Relaxed structures: Fe2Ni3

In Fe2Ni3, every Ni atom was replaced by Cu or Pt. Each began in the structure of Fe2Ni3, and the atoms and the lattice relaxed within its symmetry.

Fe2Ni3 (I4/mmm), spin-polarized, relaxed in r2SCAN:
{"group": "I4/mmm", "cell": {"a": 2.498, "c": 17.645}, "sites": [["Fe", "4e", 0, 0, 0.3995], ["Ni", "2a", 0, 0, 0], ["Ni", "4e", 0, 0, 0.2013]]}

Fe2Ni3 (I4/mmm), spin-polarized, relaxed in PBEsol:
{"group": "I4/mmm", "cell": {"a": 2.473, "c": 17.494}, "sites": [["Fe", "4e", 0, 0, 0.3995], ["Ni", "2a", 0, 0, 0], ["Ni", "4e", 0, 0, 0.2002]]}

Fe2Cu3 (I4/mmm), spin-polarized, relaxed in PBEsol:
{"group": "I4/mmm", "cell": {"a": 2.486, "c": 18.267}, "sites": [["Cu", "2a", 0, 0, 0], ["Cu", "4e", 0, 0, 0.2001], ["Fe", "4e", 0, 0, 0.3997]]}

Fe2Cu3 (I4/mmm), spin-polarized, relaxed in HSE06:
{"group": "I4/mmm", "cell": {"a": 2.564, "c": 18.979}, "sites": [["Cu", "2a", 0, 0, 0], ["Cu", "4e", 0, 0, 0.2017], ["Fe", "4e", 0, 0, 0.3993]]}

Fe2Pt3 (I4/mmm), spin-polarized, relaxed in r2SCAN:
{"group": "I4/mmm", "cell": {"a": 2.744, "c": 18.858}, "sites": [["Fe", "4e", 0, 0, 0.4015], ["Pt", "2a", 0, 0, 0], ["Pt", "4e", 0, 0, 0.194]]}

Fe2Pt3 (I4/mmm), spin-polarized, relaxed in PBEsol:
{"group": "I4/mmm", "cell": {"a": 2.709, "c": 18.742}, "sites": [["Fe", "4e", 0, 0, 0.4017], ["Pt", "2a", 0, 0, 0], ["Pt", "4e", 0, 0, 0.1939]]}

Fe2Pt3 (I4/mmm), held on the lattice of Fe2Ni3, spin-polarized, relaxed in r2SCAN:
{"group": "I4/mmm", "cell": {"a": 2.498, "c": 17.645}, "sites": [["Fe", "4e", 0, 0, 0.4024], ["Pt", "2a", 0, 0, 0], ["Pt", "4e", 0, 0, 0.1939]]}

Fe2Pt3 (I4/mmm), held on the lattice of Fe2Ni3, spin-polarized, relaxed in PBEsol:
{"group": "I4/mmm", "cell": {"a": 2.473, "c": 17.494}, "sites": [["Fe", "4e", 0, 0, 0.4023], ["Pt", "2a", 0, 0, 0], ["Pt", "4e", 0, 0, 0.1928]]}
